Computed properties of Fe3Pt4Ni4 (Immm)

The starting structure is a calculated one from the Alexandria database (agm005709134).

Our DFT code relaxed the cell in r2SCAN, with our DFT code's soft PAW datasets, plane waves to 500 eV, Gaussian smearing of 0.1 eV. That geometry also served for optPBE-vdW (VASP). A copy was also relaxed with PBEsol (our DFT code) and the machine-learned potential SevenNet-0.

Computing times, on virtual CPUs of a shared AMD EPYC server
Method | k-points | One run
r2SCAN (our DFT code) | 11×11×11 | 3.7 min on 4 CPUs
r2SCAN (VASP) | 11×11×11 | not given
PBEsol (our DFT code) | 11×11×11 | 3.1 min on 4 CPUs
optPBE-vdW (VASP) | 11×11×11 | not given
r2SCAN (our DFT code, second run) | 11×11×11 | 1.9 min on 4 CPUs
SevenNet-0 | n/a | under 1 s on 1 CPU
PBEsol+DMFT (w2dynamics) | 14×14×14 | not given
One run is the wall time to compute the 11-atom cell from scratch, at fixed geometry with those k-points, plus any analysis of its bands, orbitals and charges, which differs between methods. DMFT's k-points and times are for primitive cells, which can have fewer atoms, and one run covers its bands and all the iterations of its loop.

r2SCAN tends to overstate a metal's moments. optPBE-vdW is a nonlocal van der Waals functional whose exchange was fitted to molecular dimers. The density of states is a broadened average over interpolated bands, and can be 20% or more from the value at the Fermi level itself. The spins were started parallel, and another order may lie lower. The k-mesh alone can make changes of about 3% in the density of states, so its trend here is hardly resolved.

Orthorhombic, Immm (No. 71), with a = 2.692 Å, b = 3.557 Å, c = 29.581 Å
Fe 2a (0, 0, 0), 4i (0, 0, 0.3642)
Ni 4i (0, 0, 0.0953), 4i (0, 0, 0.2697)
Pt 4i (0, 0, 0.1834), 4i (0, 0, 0.4519)

Property | r2SCAN | PBEsol | SevenNet-0 | optPBE-vdW
Formation energy (eV/atom) | −0.218 | −0.142 | −0.101 | n/a
Spin moment per atom (μB) | 1.27 | 1.11 | n/a | 1.12
Volume per atom (Å³) | 12.88 | 12.51 | 13.08 | n/a
Bulk modulus (GPa) | n/a | n/a | 159 | n/a
Density of states within 0.4 eV of E_F (states/eV per atom) | 0.75 | 1.06 | n/a | 1.07

It has no band gap in r2SCAN, and the states at the Fermi level are mainly Ni d and Fe d. Dynamical mean-field theory (PBEsol+DMFT in w2dynamics; U = 6.6 eV and J = 0.82 eV on Fe d; U = 8.5 eV and J = 0.93 eV on Ni d) describes the paramagnet at 600 K. Such results depend on U and J. The paramagnet is a bad metal, in which d electrons of Fe scatter too strongly to form quasiparticles, so it has no mass enhancement. It has unscreened d moments of up to 2.6 μB.

At 0 K, SevenNet-0 finds no imaginary vibration at the zone centre.